Relaxed structures: RbO3Br

In RbO3Br, every Br atom was replaced by Cl or I. Each began in the structure of RbO3Br, and the atoms and the lattice relaxed within its symmetry.

RbO3Br (R3m), relaxed in optB88-vdW (Quantum ESPRESSO):
{"group": "R3m", "cell": {"a": 6.173, "c": 8.093}, "sites": [["Br", "3a", 0, 0, 0.4739], ["O", "9b", 0.0421, 0.521, 0.0532], ["Rb", "3a", 0, 0, 0.0024]]}

RbO3Cl (R3m), relaxed in optB88-vdW (Quantum ESPRESSO):
{"group": "R3m", "cell": {"a": 6.05, "c": 8.077}, "sites": [["Cl", "3a", 0, 0, 0.4637], ["O", "9b", 0.0643, 0.5322, 0.058], ["Rb", "3a", 0, 0, 0.9983]]}

RbO3I (R3m), relaxed in optB88-vdW (Quantum ESPRESSO):
{"group": "R3m", "cell": {"a": 6.349, "c": 7.916}, "sites": [["I", "3a", 0, 0, 0.4911], ["O", "9b", 0.0368, 0.5184, 0.0467], ["Rb", "3a", 0, 0, 0.0046]]}

RbO3Cl (R3m), held on the lattice of RbO3Br, relaxed in r2SCAN (VASP):
{"group": "R3m", "cell": {"a": 6.196, "c": 8.05}, "sites": [["Cl", "3a", 0, 0, 0.4632], ["O", "9b", 0.0759, 0.5379, 0.059], ["Rb", "3a", 0, 0, 0.9957]]}

RbO3Cl (R3m), held on the lattice of RbO3Br, relaxed in PBEsol (VASP):
{"group": "R3m", "cell": {"a": 6.145, "c": 8.092}, "sites": [["Cl", "3a", 0, 0, 0.4637], ["O", "9b", 0.0722, 0.5361, 0.0595], ["Rb", "3a", 0, 0, 0.9936]]}

RbO3Cl (R3m), held on the lattice of RbO3Br, relaxed in optB88-vdW (Quantum ESPRESSO):
{"group": "R3m", "cell": {"a": 6.172, "c": 8.092}, "sites": [["Cl", "3a", 0, 0, 0.4638], ["O", "9b", 0.0694, 0.5347, 0.0584], ["Rb", "3a", 0, 0, 0.997]]}
